Relaxed structures from a DFT study of Pb on Ti's site in TiO2 (I41/amd)

They can include metastable forms and reference structures, such as a clean host or a free molecule. Learned potentials proposed many of the starting structures, and made any amorphous part.

A periodic cell (O48PbTi23, charge +2), relaxed in HSE06:
72
Lattice="0 0 9.58 -7.5551 7.5551 0 -9.4438 -1.8888 4.79" pbc="T T T"
Ti -3.918 2.827 1.168
Ti -7.431 6.516 1.243
O -5.725 2.853 1.625
O -9.373 6.806 1.582
O -7.603 2.828 3.137
O -11.298 6.646 3.123
O -7.507 6.65 3.184
O -3.896 2.835 3.264
Ti -9.466 3.037 3.478
Ti -9.403 6.716 3.533
Ti -5.603 -0.994 3.561
Ti -5.77 2.794 3.652
O -9.537 0.956 3.901
O -9.447 4.837 3.919
O -5.708 0.894 4
O -1.896 0.991 4.046
O -13.234 4.697 3.994
O -5.708 4.687 4.061
O -9.285 3.055 5.442
O -5.497 -1.026 5.529
O -13.165 2.798 5.553
O -5.857 2.762 5.601
O -9.458 6.666 5.557
O -8.658 -0.799 5.715
Ti -5.58 0.815 5.94
Ti -1.883 0.968 6.029
Pb -9.644 1.143 5.986
Ti -5.705 4.647 6.015
Ti -13.164 4.662 5.987
Ti -9.44 4.861 6.017
O -7.681 0.17 6.288
O -3.81 0.952 6.367
O -15.031 4.553 6.444
O -11.297 4.663 6.421
O -11.557 0.791 6.532
O -7.553 4.846 6.459
O -5.83 0.956 7.827
O -1.94 0.956 7.957
O -13.198 4.734 7.979
O -5.692 4.74 8.003
O -9.436 4.792 7.98
O -9.461 1.035 8.072
Ti -3.811 0.952 8.359
Ti -15.061 4.66 8.411
Ti -11.331 4.743 8.401
Ti -7.561 4.749 8.403
Ti -7.63 0.862 8.511
Ti -11.535 0.966 8.495
O -7.542 -0.997 8.842
O -3.846 2.823 8.785
O -11.39 2.852 8.82
O -7.567 2.881 8.803
O -11.351 6.635 8.763
O -7.564 6.78 8.943
O -3.906 0.943 10.307
O -7.564 0.928 10.354
O -11.379 0.961 10.418
O -15.073 4.677 10.392
O -11.296 4.759 10.363
O -7.57 4.75 10.398
Ti -7.579 2.817 10.738
Ti -7.445 -1.058 10.776
Ti -11.377 2.878 10.777
Ti -11.26 6.65 10.75
O -9.463 2.882 11.135
O -5.624 -0.979 11.161
O -9.428 -0.942 11.198
O -13.26 2.792 11.192
O -7.504 -0.959 12.713
O -11.353 2.888 12.734
Ti -9.36 -0.87 13.036
Ti -13.241 2.831 13.154

A periodic cell (O48PbTi23, charge +1, net moment 1 μB), relaxed in HSE06:
72
Lattice="0 0 9.58 -7.5551 7.5551 0 -9.4438 -1.8888 4.79" pbc="T T T"
Ti -3.838 2.847 1.183
Ti -7.545 6.558 1.183
O -5.686 2.85 1.614
O -9.444 6.586 1.601
O -7.59 2.868 3.144
O -7.549 6.628 3.149
O -3.883 2.827 3.233
O -11.33 6.668 3.174
Ti -9.485 2.889 3.505
Ti -5.647 -0.949 3.592
Ti -5.758 2.84 3.616
Ti -9.432 6.621 3.56
O -9.444 0.946 3.855
O -5.727 0.944 4.028
O -1.834 0.986 3.997
O -13.218 4.723 4.007
O -5.707 4.727 4.011
O -9.454 4.769 3.956
O -9.443 -1.055 5.48
O -9.46 2.95 5.48
O -9.459 6.639 5.539
O -5.661 -0.944 5.564
O -13.245 2.84 5.566
O -5.689 2.835 5.573
Pb -9.448 0.948 5.995
Ti -5.613 0.935 5.973
Ti -1.877 0.95 5.977
Ti -13.224 4.723 5.984
Ti -5.683 4.72 5.986
Ti -9.46 4.782 5.974
O -3.767 0.94 6.403
O -15.106 4.706 6.402
O -11.346 4.758 6.403
O -7.565 4.765 6.391
O -7.453 0.933 6.554
O -11.443 0.962 6.551
O -1.859 0.904 7.934
O -9.455 4.695 7.939
O -5.565 0.948 8.025
O -13.224 4.718 7.969
O -5.675 4.657 7.964
O -9.447 0.947 8.285
Ti -3.694 0.943 8.407
Ti -15.112 4.711 8.371
Ti -11.337 4.739 8.372
Ti -7.574 4.719 8.352
Ti -7.327 0.933 8.503
Ti -11.566 0.961 8.5
O -7.543 6.566 8.747
O -7.563 -0.939 8.797
O -11.325 2.83 8.798
O -7.605 2.795 8.787
O -3.712 2.838 8.819
O -11.286 6.609 8.801
O -7.555 4.7 10.331
O -7.46 0.938 10.419
O -3.775 0.949 10.363
O -11.444 0.957 10.418
O -15.099 4.722 10.353
O -11.362 4.729 10.351
Ti -7.519 -0.984 10.782
Ti -7.575 2.833 10.767
Ti -11.375 2.874 10.781
Ti -11.324 6.616 10.776
O -9.43 -0.932 11.148
O -9.468 2.839 11.147
O -5.647 -0.959 11.19
O -13.25 2.865 11.191
O -7.535 -0.994 12.731
O -11.358 2.874 12.731
Ti -9.413 -0.991 13.084
Ti -13.25 2.843 13.171

A periodic cell (O48PbTi23), relaxed in HSE06:
72
Lattice="0 0 9.58 -7.5551 7.5551 0 -9.4438 -1.8888 4.79" pbc="T T T"
Ti -3.823 2.843 1.203
Ti -7.546 6.565 1.194
O -5.678 2.837 1.625
O -9.445 6.605 1.611
O -3.827 2.836 3.227
O -7.564 2.863 3.158
O -11.338 6.631 3.172
O -7.549 6.651 3.16
Ti -9.454 2.884 3.504
Ti -5.66 -0.948 3.596
Ti -5.682 2.832 3.615
Ti -9.444 6.623 3.572
O -9.441 0.944 3.852
O -5.701 0.939 4.024
O -1.926 0.955 4.026
O -13.216 4.721 4.011
O -5.691 4.727 4.014
O -9.44 4.771 3.956
O -9.435 -1.069 5.468
O -9.46 2.958 5.468
O -5.653 -0.95 5.568
O -13.243 2.84 5.569
O -5.659 2.834 5.574
O -9.445 6.622 5.559
Pb -9.444 0.944 5.985
Ti -5.621 0.935 5.995
Ti -1.891 0.945 5.99
Ti -13.22 4.721 5.988
Ti -5.673 4.715 5.987
Ti -9.452 4.768 5.981
O -3.767 0.948 6.414
O -15.104 4.704 6.409
O -7.555 4.737 6.401
O -11.339 4.752 6.409
O -11.455 0.947 6.508
O -7.433 0.943 6.507
O -1.877 0.908 7.948
O -9.448 4.671 7.949
O -5.614 0.935 8.015
O -13.22 4.715 7.965
O -5.659 4.689 7.962
O -9.44 0.941 8.123
Ti -3.767 0.943 8.405
Ti -15.106 4.715 8.38
Ti -11.336 4.728 8.38
Ti -7.555 4.705 8.36
Ti -11.39 0.948 8.468
Ti -7.507 0.937 8.47
O -7.549 6.559 8.746
O -7.502 -0.96 8.819
O -11.37 2.846 8.818
O -7.51 2.822 8.817
O -3.731 2.838 8.816
O -11.296 6.604 8.803
O -7.543 0.937 10.406
O -3.798 0.944 10.364
O -11.356 0.952 10.406
O -15.106 4.71 10.364
O -11.349 4.735 10.363
O -7.561 4.712 10.35
Ti -7.52 -0.978 10.778
Ti -7.552 2.835 10.778
Ti -11.365 2.866 10.776
Ti -11.325 6.618 10.778
O -9.435 -0.961 11.15
O -9.453 2.86 11.149
O -5.654 -0.946 11.192
O -13.234 2.846 11.192
O -7.54 -0.995 12.737
O -11.347 2.872 12.736
Ti -9.437 -1.005 13.085
Ti -13.229 2.836 13.176

A periodic cell (O48PbTi23, charge -1, net moment 1 μB), relaxed in HSE06:
72
Lattice="0 0 9.58 -7.5551 7.5551 0 -9.4438 -1.8888 4.79" pbc="T T T"
Ti -3.829 2.846 1.235
Ti -7.544 6.558 1.159
O -5.685 2.836 1.638
O -9.44 6.604 1.595
O -7.542 6.679 3.148
O -7.579 2.875 3.154
O -11.339 6.652 3.169
O -3.866 2.831 3.275
Ti -9.451 2.854 3.491
Ti -5.657 -0.943 3.598
Ti -5.681 2.821 3.628
Ti -9.432 6.623 3.557
O -9.442 0.943 3.727
O -9.439 4.81 3.911
O -5.731 0.931 4.038
O -1.931 0.969 4.03
O -13.218 4.721 4.013
O -5.709 4.729 4.016
O -9.429 -1.117 5.405
O -9.47 3.006 5.404
O -9.454 6.63 5.547
O -5.641 -0.952 5.573
O -13.256 2.842 5.573
O -5.668 2.829 5.59
Ti -9.456 4.775 5.949
Pb -9.445 0.943 5.989
Ti -5.613 0.933 6.028
Ti -1.887 0.948 5.987
Ti -13.222 4.722 5.987
Ti -5.673 4.715 5.986
O -3.758 0.948 6.427
O -15.102 4.702 6.403
O -7.559 4.735 6.384
O -11.342 4.753 6.403
O -7.382 0.917 6.572
O -11.506 0.972 6.569
O -1.864 0.894 7.942
O -9.455 4.646 7.936
O -13.221 4.716 7.962
O -5.659 4.669 7.957
O -5.574 0.944 8.061
O -9.44 0.942 8.25
Ti -7.564 4.705 8.346
Ti -3.761 0.951 8.419
Ti -15.111 4.713 8.378
Ti -11.329 4.729 8.377
Ti -7.532 0.936 8.485
Ti -11.357 0.95 8.48
O -7.552 6.52 8.703
O -7.487 -0.967 8.826
O -7.505 2.809 8.822
O -3.704 2.846 8.83
O -11.387 2.855 8.824
O -11.281 6.603 8.807
O -7.551 4.703 10.338
O -7.519 0.93 10.441
O -3.788 0.948 10.38
O -11.374 0.959 10.437
O -15.098 4.703 10.363
O -11.355 4.741 10.362
Ti -7.521 -0.977 10.778
Ti -7.558 2.831 10.777
Ti -11.366 2.867 10.777
Ti -11.325 6.618 10.779
O -9.429 -0.982 11.115
O -9.458 2.876 11.115
O -5.647 -0.953 11.194
O -13.241 2.849 11.192
O -7.533 -1.01 12.732
O -11.356 2.89 12.73
Ti -9.437 -0.973 13.073
Ti -13.231 2.829 13.178

A periodic cell (O48PbTi23, charge -2), relaxed in HSE06:
72
Lattice="0 0 9.58 -7.5551 7.5551 0 -9.4438 -1.8888 4.79" pbc="T T T"
Ti -7.538 6.548 1.126
Ti -3.838 2.854 1.269
O -9.432 6.612 1.575
O -5.696 2.837 1.655
O -7.53 6.715 3.132
O -7.598 2.884 3.15
O -11.339 6.677 3.165
O -3.911 2.82 3.333
Ti -9.46 2.825 3.47
Ti -9.417 6.635 3.538
Ti -5.65 -0.938 3.599
O -9.445 0.943 3.594
Ti -5.693 2.805 3.645
O -9.422 4.858 3.855
O -1.936 0.988 4.034
O -13.218 4.721 4.012
O -5.732 4.729 4.02
O -5.765 0.92 4.052
O -9.392 -1.184 5.331
O -9.524 3.077 5.327
O -9.463 6.643 5.531
O -5.621 -0.958 5.574
O -13.271 2.848 5.576
O -5.684 2.82 5.609
Ti -9.463 4.786 5.916
Pb -9.442 0.947 5.991
Ti -1.883 0.952 5.986
Ti -13.222 4.723 5.987
Ti -5.678 4.712 5.985
Ti -5.602 0.927 6.062
O -3.745 0.945 6.443
O -15.097 4.692 6.4
O -7.568 4.721 6.364
O -11.348 4.768 6.402
O -7.311 0.856 6.649
O -11.572 1.02 6.643
O -1.845 0.884 7.937
O -9.466 4.615 7.921
O -5.66 4.646 7.952
O -13.222 4.715 7.962
O -5.525 0.964 8.117
Ti -7.577 4.692 8.327
O -9.439 0.943 8.383
Ti -3.748 0.966 8.437
Ti -15.115 4.707 8.377
Ti -11.324 4.736 8.375
Ti -7.559 0.926 8.505
Ti -11.332 0.959 8.5
O -7.564 6.472 8.648
O -7.467 -0.978 8.837
O -7.5 2.79 8.826
O -11.406 2.866 8.832
O -3.669 2.858 8.846
O -11.261 6.604 8.811
O -7.54 4.69 10.322
O -3.772 0.956 10.4
O -15.092 4.692 10.364
O -11.362 4.75 10.363
O -7.494 0.921 10.476
O -11.395 0.967 10.471
Ti -7.518 -0.98 10.78
Ti -7.563 2.829 10.777
Ti -11.371 2.872 10.776
Ti -11.323 6.622 10.779
O -9.42 -1.006 11.081
O -9.466 2.898 11.08
O -5.638 -0.96 11.194
O -13.25 2.852 11.19
O -7.524 -1.027 12.726
O -11.367 2.911 12.72
Ti -9.43 -0.949 13.054
Ti -13.238 2.824 13.179

A periodic cell (O48PbTi23, charge +1, net moment 1 μB), relaxed in HSE06:
72
Lattice="0 0 9.58 -7.5551 7.5551 0 -9.4438 -1.8888 4.79" pbc="T T T"
Ti -3.836 2.848 1.211
Ti -7.544 6.551 1.215
O -5.693 2.844 1.646
O -9.444 6.634 1.612
O -7.595 2.767 3.187
O -3.823 2.847 3.225
O -11.334 6.641 3.175
O -7.551 6.673 3.156
Ti -9.457 3.072 3.478
Ti -5.652 -0.946 3.604
Ti -5.673 2.816 3.627
Ti -9.449 6.708 3.57
O -9.444 0.943 3.685
O -9.425 4.826 3.945
O -5.674 0.934 4.035
O -1.931 0.977 4.04
O -13.215 4.72 4.008
O -5.725 4.715 4.01
O -9.413 -1.056 5.422
O -9.473 2.944 5.423
O -5.656 -0.952 5.575
O -13.245 2.84 5.575
O -5.635 2.829 5.583
O -9.458 6.628 5.571
Pb -9.445 0.943 5.974
Ti -5.611 0.929 6.004
Ti -1.887 0.965 6.005
Ti -13.221 4.721 5.99
Ti -5.668 4.71 5.989
Ti -9.456 4.782 6.005
O -3.751 0.94 6.433
O -15.106 4.702 6.412
O -11.338 4.749 6.411
O -7.556 4.709 6.403
O -11.446 0.94 6.495
O -7.444 0.955 6.495
O -9.446 4.647 7.944
O -5.618 0.92 8.013
O -1.848 0.999 7.977
O -13.219 4.716 7.97
O -5.662 4.679 7.965
O -9.442 0.94 8.117
Ti -3.774 0.958 8.416
Ti -7.548 4.625 8.358
Ti -15.101 4.696 8.384
Ti -11.341 4.747 8.384
Ti -7.511 0.905 8.469
Ti -11.383 0.983 8.468
O -7.568 6.503 8.735
O -7.502 -0.967 8.822
O -7.503 2.797 8.831
O -3.755 2.84 8.825
O -11.371 2.852 8.822
O -11.261 6.615 8.8
O -7.573 0.926 10.409
O -3.822 0.949 10.372
O -11.325 0.964 10.409
O -15.087 4.698 10.364
O -11.367 4.746 10.363
O -7.547 4.706 10.361
Ti -7.517 -0.982 10.776
Ti -7.559 2.814 10.793
Ti -11.367 2.87 10.776
Ti -11.329 6.622 10.779
O -9.433 -1.052 11.135
O -9.455 2.948 11.135
O -5.664 -0.954 11.205
O -13.226 2.85 11.206
O -7.557 -0.942 12.757
O -11.327 2.823 12.755
Ti -9.429 -1.186 13.054
Ti -13.234 2.834 13.182

A periodic cell (O48PbTi23, charge +4), relaxed in DD-RSH-CAM:
72
Lattice="0 0 9.58 -7.5551 7.5551 0 -9.4438 -1.8888 4.79" pbc="T T T"
Ti -3.923 2.858 1.177
Ti -7.676 6.384 1.249
O -9.422 6.749 1.572
O -5.742 2.816 1.657
O -7.495 6.596 3.127
O -11.306 6.674 3.099
O -7.641 2.797 3.159
O -3.907 2.835 3.264
Ti -9.505 3.097 3.502
Ti -5.618 -0.963 3.558
Ti -5.786 2.8 3.636
Ti -9.472 6.737 3.573
O -9.466 4.845 3.912
O -5.748 0.911 4.014
O -1.894 1.003 4.015
O -13.19 4.719 3.98
O -9.477 0.722 4.073
O -5.738 4.686 4.067
O -9.354 3.035 5.427
O -5.399 -0.976 5.487
O -9.459 6.664 5.522
O -5.836 2.768 5.603
O -13.356 2.868 5.566
O -8.052 -1.035 5.765
Ti -5.524 0.853 5.935
Ti -13.044 4.727 5.931
Ti -1.906 0.999 5.981
Pb -9.568 1.116 6.039
Ti -5.676 4.619 6.012
Ti -9.403 4.856 6.018
O -15.142 5.309 6.265
O -7.519 0.121 6.36
O -3.781 0.991 6.379
O -11.297 4.674 6.407
O -11.545 0.937 6.528
O -7.567 4.795 6.472
O -1.931 0.919 7.919
O -5.765 0.991 7.855
O -13.313 4.657 7.851
O -9.382 0.992 8.038
O -5.705 4.735 7.989
O -9.461 4.776 7.965
Ti -3.797 0.97 8.384
Ti -7.558 4.65 8.385
Ti -11.357 4.729 8.402
Ti -7.54 0.864 8.542
Ti -11.575 0.993 8.462
Ti -15.104 4.696 8.526
O -7.569 2.844 8.824
O -11.398 2.856 8.816
O -3.815 2.85 8.826
O -11.41 6.624 8.76
O -7.526 -0.983 8.871
O -7.582 6.756 8.995
O -3.853 0.958 10.301
O -11.347 4.751 10.329
O -7.559 0.917 10.383
O -11.378 0.973 10.386
O -15.087 4.684 10.376
O -7.537 4.683 10.412
Ti -11.359 6.649 10.718
Ti -7.471 -1.022 10.808
Ti -7.605 2.766 10.813
Ti -11.378 2.862 10.783
O -9.448 -0.963 11.153
O -5.639 -0.947 11.161
O -13.268 2.8 11.211
O -9.486 2.889 11.159
O -7.522 -1.022 12.689
O -11.354 2.842 12.745
Ti -9.434 -0.998 12.971
Ti -13.267 2.846 13.169

A periodic cell (O48PbTi23, charge +3, net moment 1 μB), relaxed in DD-RSH-CAM:
72
Lattice="0 0 9.58 -7.5551 7.5551 0 -9.4438 -1.8888 4.79" pbc="T T T"
Ti -3.865 2.856 1.195
Ti -7.763 6.364 1.221
O -9.483 6.723 1.587
O -5.718 2.831 1.651
O -7.503 6.623 3.095
O -11.343 6.671 3.144
O -7.618 2.806 3.165
O -3.859 2.856 3.22
Ti -9.477 3.102 3.499
Ti -5.67 -0.939 3.599
Ti -5.71 2.823 3.612
Ti -9.496 6.746 3.584
O -9.435 4.846 3.895
O -5.739 0.943 4.032
O -1.941 0.994 4.019
O -13.146 4.731 3.998
O -5.726 4.714 4.047
O -9.463 0.625 4.071
O -9.448 3.032 5.41
O -5.611 -0.949 5.543
O -9.461 6.654 5.52
O -5.691 2.831 5.586
O -13.289 2.871 5.571
O -8.227 -1.568 5.843
Ti -13.008 4.735 5.931
Ti -5.656 0.924 5.979
Ti -1.99 0.999 5.983
Pb -9.478 1.081 6.027
Ti -5.643 4.649 6.014
Ti -9.385 4.84 6.008
O -15.152 4.897 6.094
O -3.806 0.977 6.397
O -11.283 4.756 6.413
O -7.556 4.764 6.446
O -11.489 0.925 6.494
O -7.464 0.929 6.503
O -13.32 4.699 7.846
O -1.925 0.895 7.901
O -5.644 0.947 7.996
O -9.458 4.723 7.951
O -5.686 4.742 7.985
O -9.468 0.954 8.075
Ti -7.488 0.925 8.434
Ti -11.452 0.998 8.447
Ti -3.793 0.968 8.4
Ti -11.343 4.741 8.419
Ti -7.553 4.65 8.37
Ti -15.114 4.698 8.543
O -7.521 -0.956 8.824
O -7.543 2.831 8.817
O -11.397 2.87 8.818
O -3.772 2.857 8.827
O -11.368 6.611 8.799
O -7.67 6.657 8.915
O -3.837 0.96 10.332
O -11.358 4.748 10.348
O -7.566 0.928 10.387
O -11.383 0.975 10.381
O -15.091 4.712 10.361
O -7.582 4.654 10.381
Ti -11.409 6.653 10.743
Ti -7.505 -0.943 10.772
Ti -7.583 2.744 10.816
Ti -11.363 2.861 10.788
O -9.455 -0.964 11.121
O -5.669 -0.918 11.182
O -13.248 2.839 11.221
O -9.478 2.88 11.161
O -7.545 -1.06 12.695
O -11.339 2.846 12.746
Ti -9.463 -1.058 12.921
Ti -13.237 2.841 13.188

A periodic cell (O48PbTi23, charge +2), relaxed in DD-RSH-CAM:
72
Lattice="0 0 9.58 -7.5551 7.5551 0 -9.4438 -1.8888 4.79" pbc="T T T"
Ti -3.919 2.827 1.172
Ti -7.43 6.507 1.248
O -5.727 2.833 1.632
O -9.375 6.778 1.599
O -7.604 2.836 3.135
O -11.3 6.649 3.114
O -7.507 6.648 3.176
O -3.897 2.836 3.254
Ti -9.464 3.036 3.479
Ti -9.406 6.709 3.538
Ti -5.604 -0.991 3.563
Ti -5.763 2.796 3.648
O -9.531 0.954 3.918
O -9.449 4.838 3.929
O -5.707 0.895 4.009
O -1.901 0.991 4.047
O -13.222 4.695 4.003
O -5.709 4.688 4.069
O -9.333 3.053 5.433
O -5.512 -1.022 5.518
O -13.183 2.803 5.543
O -5.832 2.764 5.585
O -9.441 6.668 5.551
O -8.658 -0.785 5.717
Ti -5.573 0.815 5.936
Ti -1.882 0.968 6.017
Pb -9.641 1.139 5.986
Ti -13.168 4.666 5.987
Ti -5.703 4.659 6.013
Ti -9.44 4.861 6.013
O -7.69 0.178 6.288
O -3.805 0.938 6.381
O -11.303 4.681 6.431
O -11.555 0.837 6.541
O -15.035 4.566 6.455
O -7.558 4.813 6.465
O -5.832 0.959 7.813
O -1.932 0.963 7.946
O -13.196 4.721 7.969
O -5.692 4.742 7.989
O -9.435 4.791 7.967
O -9.457 1.029 8.055
Ti -3.794 0.951 8.365
Ti -15.065 4.659 8.41
Ti -11.335 4.743 8.401
Ti -7.561 4.731 8.399
Ti -7.625 0.853 8.501
Ti -11.533 0.963 8.494
O -7.54 -0.998 8.849
O -11.385 2.85 8.829
O -3.846 2.823 8.798
O -7.574 2.874 8.813
O -11.354 6.635 8.776
O -7.566 6.785 8.959
O -7.566 0.929 10.34
O -3.872 0.947 10.302
O -11.383 0.963 10.408
O -15.08 4.682 10.383
O -7.556 4.745 10.383
O -11.3 4.758 10.353
Ti -7.579 2.817 10.748
Ti -7.452 -1.05 10.776
Ti -11.377 2.877 10.776
Ti -11.271 6.647 10.751
O -9.465 2.883 11.145
O -5.628 -0.974 11.17
O -9.43 -0.939 11.212
O -13.259 2.798 11.203
O -7.503 -0.96 12.704
O -11.35 2.883 12.725
Ti -9.353 -0.873 13.046
Ti -13.242 2.835 13.154

A periodic cell (O48PbTi23, charge +1, net moment 1 μB), relaxed in DD-RSH-CAM:
72
Lattice="0 0 9.58 -7.5551 7.5551 0 -9.4438 -1.8888 4.79" pbc="T T T"
Ti -3.841 2.847 1.179
Ti -7.546 6.555 1.185
O -5.686 2.85 1.623
O -9.444 6.586 1.614
O -7.59 2.867 3.139
O -7.552 6.633 3.143
O -3.886 2.832 3.225
O -11.334 6.654 3.164
Ti -9.485 2.883 3.51
Ti -5.65 -0.951 3.59
Ti -5.763 2.843 3.617
Ti -9.438 6.618 3.561
O -9.445 0.947 3.869
O -5.716 0.944 4.037
O -1.862 0.982 4.011
O -13.22 4.724 4.019
O -5.707 4.729 4.022
O -9.453 4.766 3.966
O -9.442 -1.063 5.475
O -9.458 2.957 5.474
O -9.45 6.638 5.532
O -5.658 -0.945 5.554
O -13.244 2.838 5.556
O -5.684 2.835 5.563
Pb -9.446 0.947 5.978
Ti -5.607 0.934 5.968
Ti -1.878 0.949 5.976
Ti -13.224 4.723 5.985
Ti -5.68 4.722 5.986
Ti -9.457 4.782 5.976
O -3.765 0.936 6.413
O -15.106 4.702 6.413
O -11.343 4.756 6.413
O -7.561 4.76 6.405
O -7.447 0.935 6.56
O -11.445 0.959 6.559
O -1.862 0.91 7.927
O -9.454 4.696 7.933
O -5.565 0.947 8.016
O -13.225 4.72 7.956
O -5.674 4.675 7.954
O -9.448 0.947 8.261
Ti -3.692 0.941 8.408
Ti -15.112 4.713 8.37
Ti -11.339 4.738 8.371
Ti -7.57 4.723 8.353
Ti -7.323 0.935 8.495
Ti -11.573 0.961 8.494
O -7.552 -0.938 8.809
O -11.337 2.832 8.81
O -7.582 2.802 8.802
O -3.726 2.84 8.828
O -11.29 6.609 8.811
O -7.547 6.572 8.757
O -15.103 4.722 10.342
O -11.353 4.726 10.34
O -7.561 4.699 10.324
O -7.463 0.938 10.404
O -3.774 0.947 10.352
O -11.439 0.955 10.404
Ti -7.519 -0.98 10.781
Ti -7.571 2.833 10.767
Ti -11.373 2.87 10.779
Ti -11.324 6.612 10.776
O -5.646 -0.962 11.199
O -9.43 -0.939 11.16
O -9.465 2.841 11.16
O -13.248 2.864 11.201
O -7.538 -0.991 12.722
O -11.357 2.875 12.722
Ti -9.414 -0.984 13.09
Ti -13.248 2.847 13.17

A periodic cell (O48PbTi23), relaxed in DD-RSH-CAM:
72
Lattice="0 0 9.58 -7.5551 7.5551 0 -9.4438 -1.8888 4.79" pbc="T T T"
Ti -3.824 2.842 1.206
Ti -7.547 6.564 1.191
O -5.679 2.835 1.635
O -9.446 6.604 1.619
O -7.565 2.861 3.15
O -7.55 6.643 3.149
O -3.83 2.837 3.218
O -11.338 6.63 3.163
Ti -9.453 2.886 3.51
Ti -5.66 -0.947 3.597
Ti -5.682 2.833 3.616
Ti -9.445 6.623 3.571
O -9.442 0.945 3.869
O -5.695 0.939 4.035
O -1.922 0.956 4.035
O -13.218 4.721 4.021
O -5.688 4.728 4.024
O -9.443 4.774 3.966
O -9.436 -1.07 5.464
O -9.457 2.959 5.464
O -9.444 6.624 5.549
O -5.652 -0.95 5.559
O -13.242 2.839 5.561
O -5.658 2.835 5.566
Pb -9.444 0.944 5.985
Ti -5.619 0.936 5.998
Ti -1.89 0.945 5.99
Ti -13.22 4.721 5.988
Ti -5.67 4.718 5.988
Ti -9.451 4.769 5.979
O -3.765 0.947 6.424
O -15.104 4.704 6.417
O -11.339 4.749 6.416
O -7.553 4.736 6.408
O -11.456 0.947 6.512
O -7.431 0.942 6.511
O -1.877 0.912 7.94
O -9.447 4.681 7.938
O -5.612 0.936 8.006
O -13.221 4.717 7.955
O -5.659 4.693 7.952
O -9.44 0.942 8.106
Ti -3.766 0.942 8.406
Ti -15.107 4.715 8.379
Ti -11.335 4.727 8.378
Ti -7.554 4.705 8.359
Ti -11.391 0.948 8.462
Ti -7.505 0.937 8.464
O -7.509 -0.958 8.826
O -11.367 2.845 8.826
O -7.516 2.822 8.824
O -3.74 2.838 8.827
O -11.301 6.604 8.813
O -7.549 6.557 8.755
O -7.559 4.71 10.339
O -7.539 0.937 10.391
O -3.795 0.942 10.357
O -11.357 0.952 10.391
O -15.104 4.712 10.353
O -11.348 4.732 10.352
Ti -7.523 -0.975 10.778
Ti -7.553 2.834 10.778
Ti -11.362 2.863 10.776
Ti -11.328 6.615 10.778
O -9.435 -0.964 11.165
O -5.656 -0.949 11.203
O -13.231 2.845 11.203
O -9.452 2.86 11.163
O -7.541 -0.989 12.729
O -11.346 2.869 12.729
Ti -9.438 -1.006 13.092
Ti -13.228 2.836 13.177

A periodic cell (O48PbTi23, charge -1, net moment 1 μB), relaxed in DD-RSH-CAM:
72
Lattice="0 0 9.58 -7.5551 7.5551 0 -9.4438 -1.8888 4.79" pbc="T T T"
Ti -3.832 2.845 1.238
Ti -7.545 6.554 1.156
O -5.687 2.834 1.649
O -9.442 6.604 1.602
O -7.58 2.87 3.146
O -7.543 6.669 3.136
O -11.34 6.65 3.159
O -3.871 2.833 3.266
Ti -9.452 2.855 3.494
Ti -5.658 -0.941 3.598
Ti -5.682 2.822 3.63
Ti -9.434 6.625 3.555
O -9.442 0.944 3.734
O -9.441 4.815 3.919
O -1.925 0.97 4.039
O -13.219 4.722 4.022
O -5.706 4.73 4.026
O -5.722 0.932 4.05
O -9.428 -1.124 5.397
O -9.467 3.013 5.395
O -9.45 6.633 5.536
O -5.642 -0.953 5.565
O -13.253 2.842 5.566
O -5.666 2.83 5.582
Ti -9.455 4.778 5.946
Pb -9.446 0.943 5.99
Ti -5.609 0.934 6.032
Ti -1.885 0.949 5.987
Ti -13.222 4.722 5.987
Ti -5.67 4.717 5.987
O -3.754 0.947 6.437
O -15.102 4.701 6.41
O -7.557 4.733 6.392
O -11.342 4.752 6.411
O -7.375 0.919 6.58
O -11.512 0.969 6.577
O -1.864 0.901 7.934
O -9.455 4.658 7.924
O -5.659 4.674 7.948
O -13.221 4.718 7.953
O -5.571 0.943 8.053
O -9.44 0.943 8.243
Ti -7.563 4.705 8.344
Ti -3.761 0.951 8.42
Ti -15.112 4.714 8.377
Ti -11.329 4.729 8.375
Ti -7.532 0.936 8.481
Ti -11.357 0.951 8.476
O -7.551 6.516 8.711
O -7.496 -0.966 8.833
O -7.512 2.809 8.83
O -3.716 2.845 8.841
O -11.381 2.855 8.832
O -11.286 6.603 8.817
O -7.552 4.699 10.327
O -7.517 0.929 10.427
O -3.787 0.945 10.372
O -11.375 0.959 10.423
O -15.097 4.704 10.352
O -11.353 4.739 10.351
Ti -7.523 -0.975 10.778
Ti -7.559 2.83 10.778
Ti -11.364 2.865 10.777
Ti -11.328 6.615 10.779
O -9.428 -0.983 11.13
O -9.458 2.876 11.128
O -5.649 -0.955 11.204
O -13.238 2.85 11.203
O -7.535 -1.001 12.724
O -11.356 2.883 12.722
Ti -9.438 -0.973 13.077
Ti -13.231 2.829 13.18
